Relaxed structures: AuTeI

In AuTeI, every Au atom was replaced by In or Sb. Each began in the structure of AuTeI, and the atoms and the lattice relaxed within its symmetry.

AuTeI (P21/c), relaxed in r2SCAN+D3(BJ) (VASP):
{"group": "P2_1/c", "cell": {"a": 7.302, "b": 7.704, "c": 7.311, "beta": 105.72}, "sites": [["Au", "4e", 0.4663, 0.1368, 0.2324], ["I", "4e", 0.177, 0.0872, 0.3906], ["Te", "4e", 0.3261, 0.6358, 0.5139]]}

AuTeI (P21/c), relaxed in optB88-vdW (SIESTA):
{"group": "P2_1/c", "cell": {"a": 7.198, "b": 7.791, "c": 7.502, "beta": 106.49}, "sites": [["Au", "4e", 0.4738, 0.1367, 0.2353], ["I", "4e", 0.176, 0.0955, 0.3999], ["Te", "4e", 0.3056, 0.634, 0.5092]]}

InTeI (P21/c), relaxed in r2SCAN+D3(BJ) (VASP):
{"group": "P2_1/c", "cell": {"a": 7.693, "b": 8.125, "c": 7.718, "beta": 114.75}, "sites": [["I", "4e", 0.2304, 0.1169, 0.4892], ["In", "4e", 0.4611, 0.6354, 0.2873], ["Te", "4e", 0.2614, 0.6127, 0.5291]]}

InTeI (P21/c), relaxed in optB88-vdW (SIESTA):
{"group": "P2_1/c", "cell": {"a": 7.596, "b": 8.293, "c": 7.732, "beta": 114.11}, "sites": [["I", "4e", 0.2242, 0.1223, 0.4807], ["In", "4e", 0.4592, 0.6293, 0.2767], ["Te", "4e", 0.2528, 0.6129, 0.5262]]}

SbTeI (P21/c), relaxed in r2SCAN+D3(BJ) (VASP):
{"group": "P2_1/c", "cell": {"a": 7.516, "b": 8.584, "c": 7.521, "beta": 110.59}, "sites": [["I", "4e", 0.2308, 0.1275, 0.507], ["Sb", "4e", 0.4832, 0.6265, 0.2681], ["Te", "4e", 0.245, 0.6295, 0.4874]]}

SbTeI (P21/c), relaxed in PBE+D3(BJ) (VASP):
{"group": "P2_1/c", "cell": {"a": 7.34, "b": 8.52, "c": 7.446, "beta": 110.62}, "sites": [["I", "4e", 0.2258, 0.1265, 0.4985], ["Sb", "4e", 0.4827, 0.626, 0.2683], ["Te", "4e", 0.2341, 0.6249, 0.4889]]}

SbTeI (P21/c), relaxed in optB88-vdW (SIESTA):
{"group": "P2_1/c", "cell": {"a": 7.482, "b": 8.716, "c": 7.619, "beta": 110.74}, "sites": [["I", "4e", 0.225, 0.1269, 0.4988], ["Sb", "4e", 0.4819, 0.6261, 0.2674], ["Te", "4e", 0.235, 0.6245, 0.4882]]}

InTeI (P21/c), held on the lattice of AuTeI, relaxed in r2SCAN+D3(BJ) (VASP):
{"group": "P2_1/c", "cell": {"a": 7.304, "b": 7.702, "c": 7.31, "beta": 105.72}, "sites": [["I", "4e", 0.2276, 0.1272, 0.5057], ["In", "4e", 0.4649, 0.6238, 0.272], ["Te", "4e", 0.2544, 0.6145, 0.5506]]}

InTeI (P21/c), held on the lattice of AuTeI, relaxed in PBE+D3(BJ) (VASP):
{"group": "P2_1/c", "cell": {"a": 7.032, "b": 7.552, "c": 7.422, "beta": 105.59}, "sites": [["I", "4e", 0.2209, 0.1327, 0.4916], ["In", "4e", 0.4505, 0.617, 0.2685], ["Te", "4e", 0.2414, 0.6097, 0.5536]]}

InTeI (P21/c), held on the lattice of AuTeI, relaxed in optB88-vdW (SIESTA):
{"group": "P2_1/c", "cell": {"a": 7.197, "b": 7.786, "c": 7.504, "beta": 106.48}, "sites": [["I", "4e", 0.2216, 0.1311, 0.4904], ["In", "4e", 0.4555, 0.6191, 0.2662], ["Te", "4e", 0.245, 0.6117, 0.5468]]}
